Relaxed structures: Nb2Co4Al3

In Nb2Co4Al3, every Al atom was replaced by Si or Pt. Each began in the structure of Nb2Co4Al3, and the atoms and the lattice relaxed within its symmetry.

Nb2Co4Al3 (P-3m1), spin-polarized, relaxed in PBEsol (VASP):
{"group": "P-3m1", "cell": {"a": 4.153, "c": 7.836}, "sites": [["Al", "1a", 0, 0, 0], ["Al", "2d", "1/3", "2/3", 0.5766], ["Co", "2c", 0, 0, 0.3325], ["Co", "2d", "1/3", "2/3", 0.8955], ["Nb", "2d", "1/3", "2/3", 0.2161]]}

Nb2Co4Al3 (P-3m1), spin-polarized, relaxed in LDA (our DFT code) (doubtful):
{"group": "P-3m1", "cell": {"a": 4.1, "c": 7.802}, "sites": [["Al", "1a", 0, 0, 0], ["Al", "2d", "1/3", "2/3", 0.5781], ["Co", "2c", 0, 0, 0.3417], ["Co", "2d", "1/3", "2/3", 0.9014], ["Nb", "2d", "1/3", "2/3", 0.2165]]}

Nb2Co4Si3 (P-3m1), unstable to distortion according to a learned potential, relaxed in LDA (our DFT code):
{"group": "P-3m1", "cell": {"a": 3.926, "c": 8.283}, "sites": [["Co", "2c", 0, 0, 0.359], ["Co", "2d", "1/3", "2/3", 0.9291], ["Nb", "2d", "1/3", "2/3", 0.2263], ["Si", "1a", 0, 0, 0], ["Si", "2d", "1/3", "2/3", 0.6027]]}

Nb2Co4Si3 (P-3m1), unstable to distortion according to a learned potential, relaxed in r2SCAN (our DFT code):
{"group": "P-3m1", "cell": {"a": 3.959, "c": 8.392}, "sites": [["Co", "2c", 0, 0, 0.3595], ["Co", "2d", "1/3", "2/3", 0.9286], ["Nb", "2d", "1/3", "2/3", 0.226], ["Si", "1a", 0, 0, 0], ["Si", "2d", "1/3", "2/3", 0.601]]}

Nb2Co4Pt3 (P-3m1), spin-polarized, unstable to distortion according to a learned potential, relaxed in LDA (our DFT code) (doubtful):
{"group": "P-3m1", "cell": {"a": 4.192, "c": 7.716}, "sites": [["Co", "2c", 0, 0, 0.3486], ["Co", "2d", "1/3", "2/3", 0.918], ["Nb", "2d", "1/3", "2/3", 0.2233], ["Pt", "1a", 0, 0, 0], ["Pt", "2d", "1/3", "2/3", 0.5805]]}

Nb2Co4Pt3 (P-3m1), spin-polarized, unstable to distortion according to a learned potential, relaxed in r2SCAN (our DFT code) (doubtful):
{"group": "P-3m1", "cell": {"a": 4.307, "c": 7.895}, "sites": [["Co", "2c", 0, 0, 0.3454], ["Co", "2d", "1/3", "2/3", 0.9007], ["Nb", "2d", "1/3", "2/3", 0.2262], ["Pt", "1a", 0, 0, 0], ["Pt", "2d", "1/3", "2/3", 0.5776]]}

Nb2Co4Si3 (P-3m1), held on the lattice of Nb2Co4Al3, spin-polarized, relaxed in PBEsol (VASP):
{"group": "P-3m1", "cell": {"a": 4.153, "c": 7.836}, "sites": [["Co", "2c", 0, 0, 0.3157], ["Co", "2d", "1/3", "2/3", 0.9044], ["Nb", "2d", "1/3", "2/3", 0.231], ["Si", "1a", 0, 0, 0], ["Si", "2d", "1/3", "2/3", 0.5837]]}

Nb2Co4Si3 (P-3m1), held on the lattice of Nb2Co4Al3, spin-polarized, relaxed in LDA (our DFT code) (doubtful):
{"group": "P-3m1", "cell": {"a": 4.099, "c": 7.804}, "sites": [["Co", "2c", 0, 0, 0.3444], ["Co", "2d", "1/3", "2/3", 0.9254], ["Nb", "2d", "1/3", "2/3", 0.2331], ["Si", "1a", 0, 0, 0], ["Si", "2d", "1/3", "2/3", 0.598]]}

Nb2Co4Si3 (P-3m1), held on the lattice of Nb2Co4Al3, spin-polarized, relaxed in r2SCAN (our DFT code) (doubtful):
{"group": "P-3m1", "cell": {"a": 4.221, "c": 7.831}, "sites": [["Co", "2c", 0, 0, 0.3114], ["Co", "2d", "1/3", "2/3", 0.8997], ["Nb", "2d", "1/3", "2/3", 0.2305], ["Si", "1a", 0, 0, 0], ["Si", "2d", "1/3", "2/3", 0.5835]]}
